Relaxed structures: Mo3CrN4

In Mo3CrN4, one Cr atom in 4 was replaced by Al or In. All runs used one cell of 32 atoms, in which the atoms and the lattice relaxed.

Al substituting for Cr in Mo3CrN4 (P-3m1), 1 in 4, relaxed in PBEsol:
{"group": "P-3m1", "cell": {"a": 5.631, "c": 10.954}, "sites": [["Al", "1b", 0, 0, 0.5], ["Cr", "3f", 0, 0.5, 0.5], ["Mo", "1a", 0, 0, 0], ["Mo", "2c", 0, 0, 0.2582], ["Mo", "3e", 0, 0.5, 0], ["Mo", "6i", 0.0014, 0.5007, 0.2594], ["N", "2d", "1/3", "2/3", 0.6143], ["N", "2d", "1/3", "2/3", 0.8652], ["N", "6i", 0.1645, 0.329, 0.3857], ["N", "6i", 0.1671, 0.3343, 0.1335]]}

In substituting for Cr in Mo3CrN4 (P-3m1), 1 in 4, relaxed in PBEsol:
{"group": "P-3m1", "cell": {"a": 5.665, "c": 11.119}, "sites": [["Cr", "3f", 0, 0.5, 0.5], ["In", "1b", 0, 0, 0.5], ["Mo", "1a", 0, 0, 0], ["Mo", "2c", 0, 0, 0.2519], ["Mo", "3e", 0, 0.5, 0], ["Mo", "6i", 0.0015, 0.5008, 0.2547], ["N", "2d", "1/3", "2/3", 0.6137], ["N", "2d", "1/3", "2/3", 0.867], ["N", "6i", 0.1671, 0.3341, 0.1305], ["N", "6i", 0.1734, 0.3468, 0.3726]]}
